Crystal record: NaCoHf2F11 (C2/m)

The starting structure is that of NaCoZr2F11 (C2/m), with Zr replaced by Hf.

VASP relaxed the atoms and the lattice in PBE+U, with PBE PAW potentials (F, Na_pv, Co, Hf_pv), a 520 eV cutoff, Gaussian smearing of 0.05 eV, U = 3.32 eV on Co d and 4×4×3 k-points along the computed cell's own vectors. r2SCAN was run once at that geometry, with no U, from the same starting spins. The spins are collinear and spin–orbit coupling is left out, so no moment has an orbital part. An atom's moment is the part within a sphere round it, so the atoms' moments needn't add up to the cell's. In a test, such moments on V to Ni lay typically 0.2 to 0.4 μB from measured ordered moments.

Computing times, on virtual CPUs of a shared server
Method | k-points | Work | Runs | Total CPU time
PBE+U (VASP) | 4×4×3 | 1 cell of 15 atoms, relaxed | 2 | 18 min
r2SCAN (VASP) | 4×4×3 | 1 cell of 15 atoms, fixed geometry | 1 | 39 min
A total includes any relaxation, mostly from another method's geometry, and further runs for band edges, spin states, other properties or references, whose cells and meshes can differ.

The PBE+U formation energy is against the pure elements, each relaxed by the same method but with no U on Co. It includes the fitted corrections of Wang et al. (2021) that the Materials Project uses: −0.462 eV for each F and −1.638 eV for each Co. In a test on known compounds, such values lay typically 0.05 eV per atom from measured enthalpies, and over 0.18 in one case of ten. It doesn't show whether the crystal is stable against other compounds.

The crystal is monoclinic (C2/m). Its 15-atom cell in POSCAR format:
NaCoHf2F11
1.0
4.5787 -3.3845 0.0182
4.5787 3.3845 0.0182
-3.4163 0 6.9929
F Na Co Hf
11 1 1 2
Direct
0.1904 0.7768 0.6894
0.8096 0.2232 0.3106
0.2701 0.2701 0.1133
0.3307 0.6693 0
0.7518 0.7518 0.3512
0.6693 0.3307 0
0.2232 0.8096 0.3106
0.7768 0.1904 0.6894
0.7299 0.7299 0.8867
0.2482 0.2482 0.6488
0.5 0.5 0.5
0 0 0
0 0 0.5
0.5066 0.5066 0.2364
0.4934 0.4934 0.7636

Spin moments in μB, in the same order of atoms:
PBE+U: 0.02 0.02 0.00 0.00 0.02 0.00 0.02 0.02 0.00 0.02 0.00 0.00 2.82 0.01 0.01
r2SCAN: 0.02 0.02 0.00 0.00 0.03 0.00 0.02 0.02 0.00 0.03 0.00 0.00 2.80 0.01 0.01

Net spin moment of the 15-atom cell: PBE+U gives 3.00 μB, r2SCAN gives 3.00 μB
Formation energy: PBE+U gives −3.704 eV/atom
Volume: PBE+U gives 14.48 Å³ per atom

In PBE+U the state given has parallel spins, and a gap at the computed k-points. Its spins started with sizes of 4 μB on Co. The crystal was relaxed from a start with parallel spins. No other order was tried, so the true one is left open. The relaxation kept the symmetry of the atoms and their starting spins. Any distortions of under 0.02 Å were then averaged out.